Relaxed structures from a DFT study of Rh on Si's site in Si3N4 (P31c)

They can include metastable forms and reference structures, such as a clean host or a free molecule. Learned potentials proposed many of the starting structures, and made any amorphous part.

A periodic cell (N48RhSi35, charge -1), relaxed in HSE06:
84
Lattice="3.8763 -6.7139 5.6197 -7.7525 0 5.6197 -3.8763 -6.7139 -5.6197" pbc="T T T"
N -3.86 -6.763 -3.979
N -2.676 -8.881 -2.61
N -6.373 -6.75 -2.55
N -2.626 -4.587 -2.622
N -1.856 -11.277 -1.321
N -5.014 -9.341 -1.267
N -1.023 -6.304 -1.28
N -1.163 -2.63 -1.275
Si -3.512 -8.424 -1.158
N -3.885 -6.705 -1.191
N -8.82 -6.38 -1.237
Si -5.52 -6.148 -1.16
Si -2.582 -5.565 -1.18
N -5.629 -4.416 -1.229
Rh -0.969 -10.044 -0.055
Si -6.168 -9.591 0
Si -7.983 -7.26 0.015
Si -0.206 -7.106 0.01
Si -5.239 -3.291 0.012
Si -2.313 -2.877 0.014
N -2.533 -8.733 0.165
N -6.334 -6.745 0.236
N -2.692 -4.567 0.215
N -5.568 -9.026 1.544
N -8.785 -7.013 1.546
N -1.025 -6.976 1.538
N -5.032 -4.097 1.545
N -1.691 -2.326 1.548
Si -10.305 -7.868 1.646
Si -2.526 -7.854 1.598
Si -3.558 -5.021 1.649
Si 0.245 -11.766 1.679
N -1.296 -11.125 1.657
Si -5.496 -7.29 1.655
N -3.867 -6.72 1.653
Si -1.637 -0.584 1.669
N -3.919 -11.213 2.52
N -7.748 -4.459 2.471
N -0.019 -4.496 2.455
Si -4.12 -12.889 2.839
Si -2.342 -10.583 2.824
Si -5.233 -10.163 2.809
Si -0.225 -6.168 2.83
Si -7.97 -6.14 2.809
Si 1.547 -3.861 2.824
Si -6.178 -3.818 2.805
Si -9.1 -3.429 2.798
Si -1.335 -3.448 2.818
N -6.533 -11.3 3.031
N -2.641 -8.866 3.002
N 1.377 -6.797 3.037
N -6.321 -6.665 3.037
N -2.628 -4.599 3.036
N -6.559 -2.136 3.023
N -4.965 -9.361 4.333
N -5.544 -4.377 4.327
Si -6.498 -12.292 4.446
Si -3.518 -8.412 4.424
N -1.032 -6.412 4.364
N -3.867 -6.714 4.458
Si 2.194 -6.211 4.453
Si -5.489 -6.106 4.461
Si -2.555 -5.586 4.458
Si -7.441 -1.711 4.456
N -7.53 -8.66 5.136
N -0.019 -8.97 5.316
N -3.869 -2.227 5.312
Si -6.126 -9.52 5.588
Si -0.24 -7.289 5.641
Si -5.212 -3.27 5.62
N -6.738 -11.182 5.784
N -2.619 -8.813 5.836
N -2.682 -4.564 5.838
N -6.489 -2.117 5.823
N 1.411 -6.826 5.851
N -6.306 -6.573 5.895
N -5.527 -9.009 7.13
N -1.043 -7.026 7.173
N -5.042 -4.08 7.151
Si -2.575 -7.83 7.264
Si -5.512 -7.267 7.263
N -3.879 -6.699 7.279
Si -3.582 -4.996 7.263
N -3.897 -6.735 10.083

A periodic cell (N48RhSi35, charge +1), relaxed in DD-RSH-CAM:
84
Lattice="3.8763 -6.7139 5.6197 -7.7525 0 5.6197 -3.8763 -6.7139 -5.6197" pbc="T T T"
N -3.879 -6.731 -3.983
N -2.676 -8.868 -2.621
N -6.331 -6.668 -2.599
N -2.588 -4.615 -2.605
N -1.723 -11.216 -1.413
N -5.024 -9.341 -1.279
N -8.797 -6.367 -1.255
N -1.023 -6.376 -1.284
N -1.161 -2.621 -1.271
Si -3.534 -8.439 -1.174
N -3.868 -6.725 -1.181
Si -5.501 -6.145 -1.165
Si -2.565 -5.593 -1.164
N -5.58 -4.404 -1.245
Rh -1.072 -10.144 -0.022
Si -6.178 -9.592 -0.007
Si -7.979 -7.257 0.005
Si -0.239 -7.142 0.027
Si -5.219 -3.269 0.017
Si -2.311 -2.887 0.007
N -2.562 -8.813 0.188
N -6.33 -6.75 0.21
N -2.688 -4.572 0.205
N -5.564 -9.026 1.53
N -8.795 -6.994 1.528
N -1.037 -7.007 1.543
N -5.031 -4.098 1.534
N -1.694 -2.317 1.536
Si -2.555 -7.852 1.62
Si -10.307 -7.847 1.628
Si -5.503 -7.293 1.635
N -3.873 -6.725 1.632
Si -3.563 -5.021 1.638
Si -1.641 -0.591 1.643
Si 0.329 -11.775 1.696
N -1.146 -10.834 1.683
N -3.892 -11.188 2.515
N -7.743 -4.471 2.497
N -0.032 -4.49 2.469
Si 1.522 -3.832 2.733
Si -4.105 -12.87 2.821
Si -5.236 -10.153 2.795
Si -7.968 -6.151 2.802
Si -0.242 -6.163 2.826
Si -6.172 -3.823 2.801
Si -9.074 -3.437 2.825
Si -1.36 -3.443 2.811
Si -2.363 -10.523 2.888
N -6.519 -11.306 3.009
N -2.676 -8.84 3.026
N -6.328 -6.683 3.018
N 1.393 -6.73 3.006
N -2.627 -4.61 3.018
N -6.56 -2.143 3.012
N -5.004 -9.348 4.338
N -5.558 -4.392 4.327
Si -6.475 -12.311 4.41
N -1.033 -6.404 4.355
Si 2.242 -6.223 4.415
Si -5.5 -6.119 4.435
Si -2.562 -5.583 4.448
Si -7.43 -1.722 4.447
Si -3.542 -8.393 4.451
N -3.879 -6.706 4.453
N -0.001 -8.948 5.327
N -7.641 -8.823 5.309
N -3.873 -2.223 5.313
Si -6.095 -9.573 5.623
Si -0.23 -7.266 5.631
Si -5.211 -3.268 5.599
N -6.774 -11.209 5.768
N -2.613 -8.808 5.832
N 1.426 -6.754 5.827
N -6.323 -6.713 5.832
N -2.688 -4.561 5.822
N -6.486 -2.109 5.82
N -5.05 -4.1 7.119
N -5.54 -9.032 7.152
Si -5.502 -7.284 7.249
N -1.029 -7.011 7.165
Si -3.577 -5.004 7.24
Si -2.56 -7.828 7.262
N -3.879 -6.707 7.264
N -3.876 -6.742 10.064

A periodic cell (N48RhSi35, net moment 1 μB), relaxed in DD-RSH-CAM:
84
Lattice="3.8763 -6.7139 5.6197 -7.7525 0 5.6197 -3.8763 -6.7139 -5.6197" pbc="T T T"
N -3.867 -6.75 -3.98
N -2.675 -8.879 -2.612
N -6.346 -6.701 -2.578
N -2.599 -4.608 -2.616
N -1.78 -11.26 -1.369
N -5.018 -9.341 -1.271
N -1.018 -6.341 -1.277
N -1.159 -2.627 -1.27
Si -3.525 -8.428 -1.165
N -3.874 -6.712 -1.187
N -8.805 -6.374 -1.242
Si -5.507 -6.144 -1.16
Si -2.569 -5.58 -1.171
N -5.602 -4.408 -1.231
Rh -1.036 -10.085 -0.043
Si -6.171 -9.591 0.001
Si -7.978 -7.259 0.015
Si -0.212 -7.12 0.022
Si -5.226 -3.278 0.019
Si -2.31 -2.885 0.013
N -2.552 -8.762 0.177
N -6.329 -6.752 0.222
N -2.692 -4.569 0.21
N -5.563 -9.026 1.541
N -8.787 -7.005 1.542
N -1.027 -6.993 1.541
N -5.029 -4.096 1.543
N -1.689 -2.326 1.544
Si -10.304 -7.859 1.64
Si -2.541 -7.848 1.611
Si -5.497 -7.292 1.646
N -3.87 -6.719 1.644
Si -3.559 -5.02 1.645
Si 0.286 -11.772 1.689
N -1.214 -10.973 1.672
Si -1.636 -0.594 1.657
N -3.9 -11.2 2.528
N -7.741 -4.465 2.494
N -0.023 -4.497 2.472
Si -4.109 -12.878 2.834
Si -5.229 -10.158 2.806
Si -0.23 -6.17 2.83
Si -7.966 -6.144 2.81
Si 1.538 -3.852 2.782
Si -6.172 -3.82 2.807
Si -9.085 -3.434 2.814
Si -1.344 -3.449 2.818
Si -2.346 -10.554 2.86
N -6.518 -11.307 3.02
N -2.661 -8.855 3.012
N 1.388 -6.765 3.02
N -6.321 -6.671 3.029
N -2.621 -4.609 3.026
N -6.56 -2.14 3.017
N -4.984 -9.351 4.338
N -5.546 -4.382 4.33
Si -6.485 -12.302 4.43
Si -3.527 -8.402 4.438
N -1.027 -6.41 4.363
Si 2.222 -6.224 4.433
Si -5.489 -6.11 4.449
N -3.869 -6.71 4.455
Si -2.554 -5.586 4.454
Si -7.432 -1.718 4.453
N -7.584 -8.738 5.243
N -0.006 -8.96 5.332
N -3.868 -2.225 5.323
Si -6.11 -9.546 5.608
Si -0.231 -7.279 5.641
Si -5.208 -3.269 5.614
N -6.762 -11.192 5.774
N -2.61 -8.806 5.833
N 1.423 -6.794 5.84
N -2.685 -4.562 5.829
N -6.482 -2.111 5.823
N -6.305 -6.638 5.865
N -5.53 -9.022 7.143
N -5.043 -4.092 7.138
N -1.032 -7.018 7.173
Si -2.563 -7.828 7.264
Si -5.502 -7.276 7.257
N -3.874 -6.703 7.272
Si -3.575 -5 7.252
N -3.883 -6.742 10.074

A periodic cell (N48RhSi35, charge -1, net moment 2 μB), relaxed in DD-RSH-CAM:
84
Lattice="3.8763 -6.7139 5.6197 -7.7525 0 5.6197 -3.8763 -6.7139 -5.6197" pbc="T T T"
N -3.872 -6.756 -3.981
N -2.702 -8.892 -2.623
N -6.364 -6.714 -2.568
N -2.594 -4.62 -2.608
N -5.029 -9.349 -1.275
N -1.025 -6.338 -1.27
N -1.168 -2.639 -1.272
Si -3.533 -8.434 -1.166
N -3.887 -6.709 -1.188
N -8.824 -6.376 -1.235
Si -5.521 -6.145 -1.154
Si -2.573 -5.584 -1.165
N -5.649 -4.413 -1.176
Rh -1.069 -10.084 0.023
Si -6.178 -9.594 0
Si -7.991 -7.262 0.016
Si -0.211 -7.168 0.005
Si -5.243 -3.275 0.038
Si -2.321 -2.885 0.012
N -2.602 -8.757 0.193
N -6.339 -6.762 0.228
N -2.705 -4.569 0.215
N -5.579 -9.03 1.547
N -8.793 -7.019 1.547
N -1.039 -7.01 1.529
N -1.7 -2.321 1.541
Si -10.318 -7.867 1.64
Si -2.555 -7.857 1.612
N -5.032 -4.088 1.559
Si 0.263 -11.769 1.709
Si -5.508 -7.295 1.653
N -3.884 -6.716 1.657
Si -3.569 -5.021 1.652
Si -1.645 -0.58 1.651
N -1.221 -11.018 1.781
N -3.91 -11.199 2.546
N -7.75 -4.47 2.49
N -0.035 -4.51 2.451
Si -4.123 -12.874 2.843
Si -5.24 -10.162 2.818
Si -0.236 -6.189 2.815
Si -7.98 -6.15 2.817
Si 1.54 -3.87 2.763
Si -6.186 -3.823 2.807
Si -1.343 -3.453 2.81
Si -9.097 -3.441 2.804
Si -2.349 -10.559 2.896
N -6.526 -11.315 3.019
N -2.672 -8.853 3.027
N 1.352 -6.84 3.018
N -6.329 -6.663 3.029
N -2.629 -4.608 3.029
N -6.571 -2.143 3.017
N 2.152 -4.585 4.131
N -4.987 -9.361 4.347
N -5.556 -4.383 4.323
Si -6.515 -12.299 4.442
Si -3.543 -8.406 4.446
N -1.038 -6.412 4.357
Si 2.206 -6.215 4.394
N -3.878 -6.709 4.461
Si -5.501 -6.111 4.455
Si -2.562 -5.587 4.455
Si -7.445 -1.721 4.452
N -7.577 -8.731 5.14
N -0.021 -8.96 5.34
N -3.873 -2.224 5.308
Si -6.16 -9.541 5.592
Si -0.236 -7.274 5.638
Si -5.214 -3.264 5.596
N -6.774 -11.201 5.792
N -2.621 -8.798 5.845
N 1.415 -6.787 5.828
N -2.69 -4.565 5.831
N -6.487 -2.112 5.815
N -6.314 -6.631 5.868
N -5.541 -9.036 7.13
N -5.05 -4.083 7.102
N -1.042 -7.013 7.174
Si -2.577 -7.82 7.27
Si -5.524 -7.294 7.252
N -3.895 -6.703 7.277
Si -3.595 -4.997 7.257
N -3.898 -6.756 10.07

A periodic cell (N48RhSi35, charge -2, net moment 1 μB), relaxed in DD-RSH-CAM:
84
Lattice="3.8763 -6.7139 5.6197 -7.7525 0 5.6197 -3.8763 -6.7139 -5.6197" pbc="T T T"
N -3.844 -6.771 -3.986
N -2.689 -8.887 -2.619
N -2.608 -4.594 -2.61
N -6.38 -6.759 -2.541
N -1.69 -11.278 -1.46
N -5.01 -9.341 -1.27
N -1.018 -6.303 -1.278
N -1.161 -2.633 -1.281
Si -3.502 -8.429 -1.15
N -3.879 -6.698 -1.192
N -8.826 -6.377 -1.228
Si -5.516 -6.146 -1.157
Si -2.569 -5.565 -1.17
N -5.656 -4.414 -1.165
Si -6.16 -9.588 0.001
Si -7.979 -7.259 0.017
Si -0.189 -7.191 -0.039
Si -5.237 -3.277 0.037
Si -2.309 -2.868 0.016
Rh -0.972 -10.051 0.135
N -2.589 -8.744 0.201
N -6.326 -6.761 0.232
N -2.697 -4.556 0.218
N -8.775 -7.022 1.55
N -1.008 -7.007 1.511
N -1.685 -2.309 1.543
N -5.569 -9.024 1.551
Si -10.301 -7.875 1.643
Si -2.526 -7.858 1.603
N -5.022 -4.08 1.563
Si 0.248 -11.775 1.707
Si -5.488 -7.286 1.655
N -3.863 -6.708 1.665
Si -3.554 -5.013 1.654
Si -1.633 -0.547 1.657
N -1.308 -11.238 1.798
N -7.75 -4.456 2.479
N -0.008 -4.499 2.463
N -3.918 -11.206 2.558
Si -5.232 -10.158 2.825
Si -0.216 -6.18 2.802
Si -7.969 -6.14 2.814
Si 1.579 -3.863 2.802
Si -6.182 -3.819 2.806
Si -9.107 -3.426 2.785
Si -1.317 -3.44 2.811
Si -4.121 -12.88 2.852
Si -2.343 -10.587 2.88
N -6.517 -11.311 3.023
N -2.641 -8.864 3.02
N 1.367 -6.827 3.021
N -6.307 -6.628 3.018
N -2.61 -4.597 3.028
N -6.566 -2.137 3.015
N -4.956 -9.362 4.346
N -5.542 -4.373 4.321
Si -3.521 -8.41 4.434
N -1.024 -6.41 4.351
Si 2.212 -6.18 4.403
Si -6.518 -12.282 4.456
N -3.859 -6.707 4.456
Si -5.484 -6.103 4.456
Si -2.544 -5.582 4.452
Si -7.44 -1.71 4.452
N -7.527 -8.676 4.959
N -0.016 -8.96 5.339
N -3.858 -2.221 5.309
Si -6.186 -9.503 5.555
Si -0.225 -7.273 5.636
Si -5.202 -3.26 5.6
N -6.749 -11.186 5.808
N -2.61 -8.793 5.844
N 1.423 -6.8 5.822
N -2.677 -4.561 5.833
N -6.474 -2.111 5.81
N -6.299 -6.602 5.87
N -5.552 -9.016 7.112
N -5.034 -4.071 7.106
Si -5.52 -7.278 7.249
N -1.037 -7.011 7.172
Si -2.571 -7.815 7.267
N -3.884 -6.696 7.274
Si -3.585 -4.99 7.263
N -3.893 -6.748 10.074

A periodic cell (N48RhSi35, charge -4, net moment 1 μB), relaxed in DD-RSH-CAM:
84
Lattice="3.8763 -6.7139 5.6197 -7.7525 0 5.6197 -3.8763 -6.7139 -5.6197" pbc="T T T"
N -3.692 -6.851 -4.07
Si -5.438 -6.943 -3.972
N -2.645 -8.891 -2.62
N -2.594 -4.586 -2.626
N -6.428 -6.841 -2.501
N -1.585 -11.261 -1.471
N -5 -9.33 -1.293
N -3.906 -6.64 -1.272
N -8.806 -6.435 -1.263
N -1.029 -6.372 -1.282
N -5.622 -4.331 -1.267
N -1.144 -2.631 -1.277
Si -3.535 -8.362 -1.209
Si -5.529 -6.067 -1.226
Si -2.568 -5.556 -1.187
Si -6.12 -9.591 -0.009
Si -7.926 -7.269 -0.021
Si -0.258 -7.305 0.014
Si -5.247 -3.247 -0.016
Si -2.289 -2.818 0.043
N -2.701 -8.551 0.168
N -6.3 -6.71 0.207
N -2.681 -4.532 0.201
Rh -1.547 -10.226 0.568
N -5.561 -9.012 1.544
N -8.693 -7.085 1.534
N -1.053 -6.951 1.54
N -5.028 -4.056 1.522
N -1.661 -2.238 1.532
Si 0.359 -11.853 1.629
Si -10.213 -7.945 1.612
Si -2.555 -7.839 1.639
Si -5.478 -7.263 1.632
Si -3.55 -4.98 1.634
N -3.882 -6.648 1.685
N -1.293 -11.823 1.887
N -7.735 -4.484 2.506
N 0.012 -4.471 2.486
N -3.879 -11.198 2.558
Si -2.238 -10.497 2.67
Si -4.103 -12.88 2.842
Si -5.193 -10.147 2.838
Si -7.964 -6.175 2.821
Si -0.218 -6.153 2.798
Si 1.613 -3.861 2.827
Si -6.173 -3.822 2.785
Si -9.085 -3.432 2.794
Si -1.315 -3.385 2.767
N -6.475 -11.33 3.014
N 1.371 -6.812 2.993
N -6.313 -6.667 3.022
N -2.607 -4.566 3.014
N -6.554 -2.144 3.002
N -2.779 -8.791 3.061
N -1.026 -6.388 4.346
N -5.524 -4.391 4.295
N -5.058 -9.334 4.372
Si 2.247 -6.165 4.364
Si -2.552 -5.569 4.433
Si -6.46 -12.308 4.457
Si -3.606 -8.397 4.47
N -3.883 -6.678 4.489
Si -5.51 -6.122 4.459
Si -7.419 -1.721 4.451
N -7.7 -8.89 5.339
N -0.013 -8.938 5.33
N -3.816 -2.237 5.29
Si -6.255 -9.609 5.635
Si -0.211 -7.255 5.62
Si -5.152 -3.287 5.571
N -2.632 -8.785 5.841
N 1.431 -6.795 5.755
N -6.339 -6.666 5.841
N -2.66 -4.559 5.825
N -6.422 -2.159 5.774
N -6.472 -11.329 5.855
N -5.496 -9.035 7.129
N -5.011 -4.075 7.096
Si -5.528 -7.304 7.227
N -1.04 -6.998 7.151
Si -2.569 -7.811 7.258
N -3.889 -6.696 7.267
Si -3.561 -4.994 7.266
N -3.862 -6.76 10.044

A periodic cell (N48RhSi35, charge -5), relaxed in DD-RSH-CAM:
84
Lattice="3.8763 -6.7139 5.6197 -7.7525 0 5.6197 -3.8763 -6.7139 -5.6197" pbc="T T T"
N -3.721 -6.767 -4.095
Si -5.461 -6.931 -3.95
N -2.675 -8.857 -2.618
N -2.606 -4.579 -2.616
N -6.466 -6.914 -2.459
N -1.619 -11.223 -1.43
N -5.012 -9.327 -1.28
N -3.912 -6.645 -1.252
N -8.823 -6.477 -1.283
N -1.038 -6.366 -1.277
N -1.152 -2.609 -1.274
Si -3.532 -8.369 -1.166
Si -5.54 -6.068 -1.239
Si -2.582 -5.547 -1.198
N -5.649 -4.333 -1.219
Si -6.134 -9.582 0.001
Si -7.936 -7.264 -0.02
Si -0.251 -7.307 0
Si -5.259 -3.24 0.003
Si -2.296 -2.804 0.044
N -2.724 -8.629 0.212
N -6.31 -6.709 0.213
N -2.688 -4.521 0.204
Rh -1.222 -10.284 0.741
N -8.702 -7.073 1.538
N -1.051 -6.952 1.53
N -5.033 -4.037 1.547
N -1.666 -2.231 1.537
Si 0.258 -11.686 1.589
N -5.576 -9.002 1.553
Si -10.258 -7.876 1.618
Si -2.561 -7.84 1.629
Si -5.488 -7.253 1.635
Si -3.557 -4.969 1.636
N -3.889 -6.637 1.687
N -1.438 -11.887 1.998
N -7.746 -4.462 2.519
N 0.005 -4.455 2.487
N -3.9 -11.192 2.585
Si -2.244 -10.518 2.702
Si -5.203 -10.135 2.849
Si -7.981 -6.155 2.82
Si -0.22 -6.14 2.79
Si -6.186 -3.805 2.804
Si -9.114 -3.424 2.8
Si -1.321 -3.371 2.777
Si -4.103 -12.886 2.85
Si 1.604 -3.831 2.853
N -6.487 -11.316 3.018
N -2.771 -8.791 3.047
N 1.371 -6.781 2.997
N -6.321 -6.641 3.023
N -2.612 -4.555 3.018
N -6.562 -2.125 3.008
N -1.033 -6.381 4.338
N -5.541 -4.372 4.318
N -5.053 -9.289 4.359
Si 2.241 -6.128 4.383
Si -2.556 -5.557 4.436
Si -6.436 -12.294 4.468
Si -3.601 -8.384 4.452
N -3.885 -6.662 4.485
Si -5.515 -6.108 4.462
Si -7.432 -1.688 4.455
N -7.677 -8.875 5.265
N -0.026 -8.933 5.335
N -3.831 -2.236 5.306
Si -6.243 -9.614 5.63
Si -0.217 -7.247 5.617
Si -5.178 -3.265 5.598
N -6.31 -11.328 5.837
N -2.64 -8.769 5.841
N 1.422 -6.799 5.752
N -6.343 -6.647 5.847
N -2.667 -4.553 5.832
N -6.445 -2.131 5.788
N -5.51 -9.014 7.136
N -1.047 -6.983 7.144
N -5.023 -4.062 7.116
Si -5.534 -7.288 7.234
Si -2.574 -7.797 7.258
N -3.895 -6.683 7.264
Si -3.569 -4.981 7.276
N -3.869 -6.726 10.035

A periodic cell (N48RhSi35, charge -1), relaxed in DD-RSH-CAM:
84
Lattice="3.8763 -6.7139 5.6197 -7.7525 0 5.6197 -3.8763 -6.7139 -5.6197" pbc="T T T"
N -3.86 -6.763 -3.981
N -2.686 -8.886 -2.614
N -6.369 -6.739 -2.557
N -2.617 -4.597 -2.625
N -1.842 -11.278 -1.33
N -5.017 -9.341 -1.267
N -1.021 -6.31 -1.277
N -1.164 -2.63 -1.274
Si -3.516 -8.422 -1.16
N -3.884 -6.703 -1.194
N -8.82 -6.382 -1.235
Si -5.518 -6.146 -1.161
Si -2.579 -5.568 -1.179
N -5.626 -4.414 -1.224
Rh -0.983 -10.044 -0.051
Si -6.17 -9.591 0.003
Si -7.983 -7.261 0.019
Si -0.202 -7.112 0.011
Si -5.238 -3.287 0.017
Si -2.314 -2.877 0.016
N -2.538 -8.725 0.161
N -6.332 -6.755 0.229
N -2.7 -4.565 0.21
N -5.567 -9.027 1.546
N -8.784 -7.013 1.549
N -1.024 -6.979 1.537
N -5.033 -4.094 1.548
N -1.691 -2.327 1.549
Si -10.306 -7.868 1.645
Si -2.53 -7.851 1.595
Si -3.56 -5.02 1.647
Si 0.245 -11.768 1.682
N -1.287 -11.115 1.668
Si -5.496 -7.29 1.652
N -3.87 -6.717 1.65
Si -1.637 -0.585 1.665
N -3.917 -11.212 2.537
N -7.747 -4.459 2.487
N -0.021 -4.497 2.469
Si -4.119 -12.887 2.842
Si -2.34 -10.583 2.832
Si -5.231 -10.163 2.813
Si -0.225 -6.17 2.829
Si -7.97 -6.139 2.813
Si 1.546 -3.864 2.823
Si -6.179 -3.818 2.809
Si -9.099 -3.431 2.802
Si -1.336 -3.449 2.82
N -6.525 -11.308 3.024
N -2.653 -8.868 2.996
N 1.38 -6.787 3.027
N -6.318 -6.656 3.031
N -2.622 -4.606 3.029
N -6.568 -2.138 3.017
N -4.969 -9.358 4.336
N -5.544 -4.375 4.329
Si -6.499 -12.293 4.444
Si -3.52 -8.411 4.422
N -1.03 -6.413 4.364
Si 2.196 -6.211 4.445
N -3.866 -6.713 4.454
Si -5.487 -6.104 4.457
Si -2.554 -5.587 4.455
Si -7.441 -1.71 4.454
N -7.533 -8.666 5.152
N -0.018 -8.969 5.332
N -3.87 -2.227 5.327
Si -6.13 -9.52 5.59
Si -0.238 -7.288 5.643
Si -5.212 -3.269 5.623
N -6.753 -11.18 5.779
N -2.613 -8.805 5.83
N 1.415 -6.831 5.843
N -2.69 -4.563 5.832
N -6.483 -2.11 5.818
N -6.3 -6.583 5.887
N -5.527 -9.012 7.132
N -5.044 -4.082 7.15
N -1.041 -7.023 7.175
Si -2.573 -7.828 7.261
Si -5.51 -7.268 7.259
N -3.878 -6.699 7.274
Si -3.582 -4.997 7.26
N -3.897 -6.736 10.078

A periodic cell (N48RhSi35, charge -3, net moment 2 μB), relaxed in DD-RSH-CAM:
84
Lattice="3.8763 -6.7139 5.6197 -7.7525 0 5.6197 -3.8763 -6.7139 -5.6197" pbc="T T T"
Si -5.469 -6.993 -3.963
N -3.738 -6.821 -4.038
N -2.673 -8.873 -2.606
N -2.605 -4.567 -2.614
N -6.431 -6.803 -2.504
N -1.69 -11.242 -1.4
N -5.024 -9.312 -1.284
N -3.925 -6.624 -1.257
N -8.824 -6.426 -1.257
N -1.041 -6.341 -1.275
N -1.161 -2.614 -1.273
Si -3.558 -8.348 -1.195
Si -5.551 -6.079 -1.19
Si -2.582 -5.54 -1.174
N -5.671 -4.346 -1.241
Si -6.149 -9.583 -0.006
Si -7.96 -7.265 -0.002
Si -0.245 -7.255 -0.002
Si -5.256 -3.248 -0.006
Si -2.304 -2.81 0.043
N -2.713 -8.537 0.177
N -6.328 -6.718 0.222
N -2.697 -4.521 0.214
Rh -1.38 -10.135 0.448
N -5.576 -9.009 1.547
N -8.734 -7.058 1.545
N -1.05 -6.954 1.537
N -5.043 -4.045 1.534
N -1.682 -2.223 1.541
Si -10.249 -7.925 1.627
Si -2.581 -7.787 1.62
Si -5.504 -7.262 1.645
Si -3.569 -4.961 1.647
Si 0.361 -11.838 1.651
N -3.905 -6.636 1.696
N -1.304 -11.692 1.861
N -3.922 -11.211 2.528
N -7.746 -4.468 2.507
N -0.013 -4.457 2.483
Si -2.316 -10.578 2.718
Si -4.131 -12.895 2.843
Si -5.231 -10.149 2.825
Si -7.98 -6.155 2.826
Si -0.228 -6.138 2.801
Si -6.185 -3.811 2.8
Si 1.578 -3.845 2.846
Si -9.091 -3.416 2.799
Si -1.336 -3.376 2.781
N -6.509 -11.32 3.026
N -2.703 -8.843 3.003
N 1.367 -6.785 2.998
N -6.331 -6.658 3.03
N -2.623 -4.557 3.024
N -6.573 -2.132 3.007
N -5.024 -9.34 4.348
N -1.037 -6.385 4.345
N -5.533 -4.385 4.309
Si -3.568 -8.412 4.432
Si 2.217 -6.159 4.388
Si -2.561 -5.564 4.437
Si -6.477 -12.298 4.466
N -3.875 -6.697 4.46
Si -5.507 -6.119 4.456
Si -7.438 -1.703 4.455
N -7.658 -8.828 5.248
N -0.026 -8.937 5.322
N -3.847 -2.231 5.309
Si -6.228 -9.581 5.614
Si -0.231 -7.255 5.623
Si -5.183 -3.281 5.596
N -2.635 -8.782 5.829
N 1.409 -6.783 5.781
N -6.335 -6.639 5.85
N -2.682 -4.556 5.83
N -6.452 -2.14 5.789
N -6.503 -11.299 5.857
N -5.518 -9.019 7.129
N -5.035 -4.071 7.127
Si -5.533 -7.285 7.233
N -1.056 -7.005 7.154
Si -2.586 -7.812 7.254
N -3.897 -6.69 7.265
Si -3.581 -4.989 7.267
N -3.887 -6.738 10.059

A periodic cell (N48RhSi35, charge -2, net moment 3 μB), relaxed in DD-RSH-CAM:
84
Lattice="3.8763 -6.7139 5.6197 -7.7525 0 5.6197 -3.8763 -6.7139 -5.6197" pbc="T T T"
N -3.849 -6.748 -3.996
N -2.716 -8.884 -2.624
N -6.344 -6.699 -2.583
N -2.535 -4.633 -2.597
N -5.048 -9.333 -1.298
N -8.789 -6.404 -1.264
N -1.015 -6.379 -1.258
N -1.144 -2.635 -1.272
Si -3.579 -8.386 -1.174
N -3.898 -6.657 -1.224
Si -5.52 -6.107 -1.164
Si -2.549 -5.584 -1.16
N -5.675 -4.384 -1.158
Rh -1.315 -10.121 -0.027
Si -6.165 -9.589 0.001
Si -7.97 -7.26 0.008
Si -0.189 -7.24 0.011
Si -5.238 -3.252 0.037
Si -2.306 -2.878 0.004
N -2.8 -8.661 0.233
N -6.324 -6.753 0.221
N -2.689 -4.559 0.219
N -8.766 -7.034 1.548
N -1.05 -7.003 1.522
N -1.688 -2.308 1.531
N -5.589 -9.021 1.554
Si -10.303 -7.861 1.638
Si -2.588 -7.813 1.621
N -5.016 -4.051 1.559
Si -1.619 -0.561 1.641
Si 0.323 -11.75 1.691
Si -5.505 -7.282 1.657
N -3.904 -6.663 1.696
Si -3.565 -4.992 1.657
N -1.114 -10.969 1.845
N -0.033 -4.508 2.434
N -3.875 -11.183 2.527
N -7.718 -4.479 2.508
Si 1.54 -3.863 2.736
Si -4.097 -12.859 2.827
Si -5.215 -10.153 2.823
Si -7.975 -6.158 2.832
Si -0.228 -6.196 2.798
Si -6.166 -3.817 2.811
Si -9.064 -3.445 2.802
Si -1.338 -3.446 2.799
Si -2.303 -10.531 2.881
N -6.492 -11.322 3.026
N -2.671 -8.829 3.031
N 1.345 -6.886 3.011
N -6.324 -6.666 3.039
N -2.625 -4.591 3.035
N -6.55 -2.138 3.017
N 2.184 -4.636 4.038
N -5.535 -4.38 4.321
N -4.975 -9.362 4.352
Si -3.545 -8.403 4.449
N -1.024 -6.397 4.352
Si 2.228 -6.237 4.362
Si -6.465 -12.304 4.464
N -3.869 -6.701 4.474
Si -5.496 -6.114 4.465
Si -2.554 -5.579 4.457
Si -7.424 -1.716 4.453
N -7.554 -8.793 5.223
N -0.006 -8.949 5.33
N -3.855 -2.22 5.298
Si -6.158 -9.594 5.612
Si -0.22 -7.261 5.628
Si -5.191 -3.257 5.587
N -6.558 -11.29 5.848
N -2.608 -8.775 5.847
N 1.434 -6.772 5.815
N -2.675 -4.561 5.838
N -6.467 -2.111 5.813
N -6.306 -6.621 5.88
N -5.483 -9.046 7.13
N -5.031 -4.063 7.09
Si -5.512 -7.312 7.245
N -1.026 -7.001 7.164
Si -2.564 -7.806 7.273
N -3.886 -6.694 7.286
Si -3.582 -4.988 7.273
N -3.869 -6.757 10.066
